Relaxed structures: ScSb

The outermost plane of Sc on both faces of a (001) film of ScSb was replaced by Y, Gd or Lu. The film has 8 atoms in its cell. They relaxed, at the in-plane lattice that an earlier step gave it.

A (001) film of ScSb, about 12 Å thick, with Gd for the outermost Sc, spin-polarized, relaxed in PBE (VASP):
8
Lattice="4.1558 0 0 0 4.1558 0 0 0 22.1247" pbc="T T F"
Sb 0 0 6.33
Gd 2.078 2.078 6.688
Sc 0 0 9.454
Sb 2.078 2.078 9.716
Sb 0 0 12.409
Sc 2.078 2.078 12.671
Gd 0 0 15.437
Sb 2.078 2.078 15.795
